Computed properties of InGa5PAs5 (P1)

InGa5PAs5 was built from Ga6PAs5 (Cm; itself made from GaAs by substitution) by replacing 16.7% of the Ga by In in an ordered pattern.

Method
r2SCAN: meta-GGA DFT (VASP), gave the structure
HSE06: hybrid DFT (VASP), at the r2SCAN geometry
PBEsol: plane-wave DFT (VASP), relaxed for itself

Computing times, on virtual CPUs of a shared Intel Xeon server
Method | k-points | One run
r2SCAN (VASP) | 4×4×4 | 2.6 min on 6 CPUs
PBEsol (VASP) | 4×4×4 | 4.1 min on 2 CPUs
HSE06 (VASP) | 3×3×2 | 7.2 min on 16 CPUs
One run is the wall time to compute the 12-atom cell from scratch, at fixed geometry with those k-points, plus any analysis of its bands, orbitals and charges, which differs between methods.

The formation energy's elemental references include orthorhombic P.

Structure
The crystal is triclinic (P1). Its primitive cell in POSCAR format:
InGa5PAs5
1.0
-1.1622 3.294 -6.0523
-1.1609 3.291 6.0504
6.9803 0.0005 0.0007
P In Ga As
1 1 5 5
Direct
0.7925 0.7907 0.3732
0.3343 0.0003 0.9991
0.9993 0.3345 0.9991
0.6709 0.6692 0.0089
0.8302 0.5064 0.4976
0.5098 0.8285 0.4978
0.1558 0.1612 0.4972
0.4625 0.1281 0.3936
0.123 0.4595 0.3732
0.9398 0.6089 0.8693
0.6422 0.9543 0.8705
0.2897 0.3084 0.8705

Properties
Band gap (eV): r2SCAN gives 0.80, HSE06 gives 1.22, PBEsol gives 0.32
Formation energy (eV/atom): r2SCAN gives −0.437, PBEsol gives −0.292
Volume per atom (Å³): r2SCAN gives 23.18, PBEsol gives 23.06
Harmonic-mean electron mass (m_e): r2SCAN gives 0.057, PBEsol gives 0.027

In r2SCAN the gap is direct; the valence edge is mainly As p; the conduction edge is mainly Ga s and As s. The tight-binding model GFN1-xTB has no result, as it failed a test of convergence.

Stability
At 0 K, the machine-learned potential SevenNet-0 finds no imaginary vibration at the zone centre. Its r2SCAN energy of mixing from Ga6PAs5 and In6PAs5 in the Cm structure is +15 meV/atom.